Relaxed structures: GeSe

A uniaxial stress strained GeSe along [001]. Positive strain is tensile. The atoms and the rest of the lattice relaxed, so that the only stress is the imposed one.

GeSe (Pnma), relaxed in LDA (GPAW) (doubtful: it relaxed to a cell whose proportions differ from the given one's by over 8%):
{"group": "Pnma", "cell": {"a": 10.707, "b": 3.848, "c": 4.148}, "sites": [["Ge", "4c", 0.1226, 0.25, 0.1019], ["Se", "4c", 0.142, 0.75, 0.5125]]}

GeSe (Pnma), -1.5% uniaxial strain along [001], relaxed in r2SCAN+rVV10 (VASP) (doubtful: two programs disagree under rev-vdW-DF2):
{"group": "Pnma", "cell": {"a": 11.029, "b": 3.826, "c": 4.467}, "sites": [["Ge", "4c", 0.1258, 0.25, 0.1134], ["Se", "4c", 0.1477, 0.75, 0.4925]]}

GeSe (Pnma), -1.5% uniaxial strain along [001], relaxed in rev-vdW-DF2 (Quantum ESPRESSO) (doubtful: two programs disagree under rev-vdW-DF2):
{"group": "Pnma", "cell": {"a": 11.145, "b": 3.93, "c": 4.285}, "sites": [["Ge", "4c", 0.1289, 0.25, 0.1108], ["Se", "4c", 0.1431, 0.75, 0.5141]]}

GeSe (Pnma), -0.75% uniaxial strain along [001], relaxed in r2SCAN+rVV10 (VASP):
{"group": "Pnma", "cell": {"a": 11.015, "b": 3.815, "c": 4.501}, "sites": [["Ge", "4c", 0.1255, 0.25, 0.1137], ["Se", "4c", 0.148, 0.75, 0.4905]]}

GeSe (Pnma), -0.75% uniaxial strain along [001], relaxed in rev-vdW-DF2 (Quantum ESPRESSO):
{"group": "Pnma", "cell": {"a": 11.141, "b": 3.917, "c": 4.318}, "sites": [["Ge", "4c", 0.1287, 0.25, 0.1126], ["Se", "4c", 0.1434, 0.75, 0.5132]]}

GeSe (Pnma), -0.75% uniaxial strain along [001], relaxed in LDA (GPAW) (doubtful: it relaxed to a cell whose proportions differ from the given one's by over 8%):
{"group": "Pnma", "cell": {"a": 10.733, "b": 3.861, "c": 4.117}, "sites": [["Ge", "4c", 0.1238, 0.25, 0.1008], ["Se", "4c", 0.1413, 0.75, 0.515]]}

GeSe (Pnma), +0.75% uniaxial strain along [001], relaxed in r2SCAN+rVV10 (VASP):
{"group": "Pnma", "cell": {"a": 10.992, "b": 3.792, "c": 4.569}, "sites": [["Ge", "4c", 0.1251, 0.25, 0.1132], ["Se", "4c", 0.1484, 0.75, 0.4854]]}

GeSe (Pnma), +0.75% uniaxial strain along [001], relaxed in rev-vdW-DF2 (Quantum ESPRESSO):
{"group": "Pnma", "cell": {"a": 11.116, "b": 3.893, "c": 4.383}, "sites": [["Ge", "4c", 0.1278, 0.25, 0.1141], ["Se", "4c", 0.1442, 0.75, 0.509]]}

GeSe (Pnma), +0.75% uniaxial strain along [001], relaxed in LDA (GPAW) (doubtful: it relaxed to a cell whose proportions differ from the given one's by over 8%):
{"group": "Pnma", "cell": {"a": 10.682, "b": 3.836, "c": 4.179}, "sites": [["Ge", "4c", 0.1214, 0.25, 0.1038], ["Se", "4c", 0.1427, 0.75, 0.5107]]}

GeSe (Pnma), +1.5% uniaxial strain along [001], relaxed in r2SCAN+rVV10 (VASP):
{"group": "Pnma", "cell": {"a": 10.986, "b": 3.783, "c": 4.603}, "sites": [["Ge", "4c", 0.1249, 0.25, 0.1146], ["Se", "4c", 0.1487, 0.75, 0.4846]]}

GeSe (Pnma), +1.5% uniaxial strain along [001], relaxed in rev-vdW-DF2 (Quantum ESPRESSO):
{"group": "Pnma", "cell": {"a": 11.094, "b": 3.88, "c": 4.415}, "sites": [["Ge", "4c", 0.1271, 0.25, 0.1142], ["Se", "4c", 0.1447, 0.75, 0.5062]]}

GeSe (Pnma), +1.5% uniaxial strain along [001], relaxed in LDA (GPAW) (doubtful: it relaxed to a cell whose proportions differ from the given one's by over 8%):
{"group": "Pnma", "cell": {"a": 10.658, "b": 3.825, "c": 4.21}, "sites": [["Ge", "4c", 0.1204, 0.25, 0.1052], ["Se", "4c", 0.1432, 0.75, 0.5087]]}

GeSe (Pnma), +1.5% uniaxial strain along [001], other dimensions held, relaxed in r2SCAN+rVV10 (VASP):
{"group": "Pnma", "cell": {"a": 11.005, "b": 3.803, "c": 4.603}, "sites": [["Ge", "4c", 0.1254, 0.25, 0.1145], ["Se", "4c", 0.1487, 0.75, 0.4839]]}

GeSe (Pnma), +1.5% uniaxial strain along [001], other dimensions held, relaxed in rev-vdW-DF2 (Quantum ESPRESSO):
{"group": "Pnma", "cell": {"a": 11.126, "b": 3.904, "c": 4.415}, "sites": [["Ge", "4c", 0.128, 0.25, 0.1145], ["Se", "4c", 0.1446, 0.75, 0.506]]}

GeSe (Pnma), +1.5% uniaxial strain along [001], other dimensions held, relaxed in LDA (GPAW) (doubtful: it relaxed to a cell whose proportions differ from the given one's by over 8%):
{"group": "Pnma", "cell": {"a": 10.706, "b": 3.848, "c": 4.21}, "sites": [["Ge", "4c", 0.1216, 0.25, 0.1059], ["Se", "4c", 0.1431, 0.75, 0.5092]]}
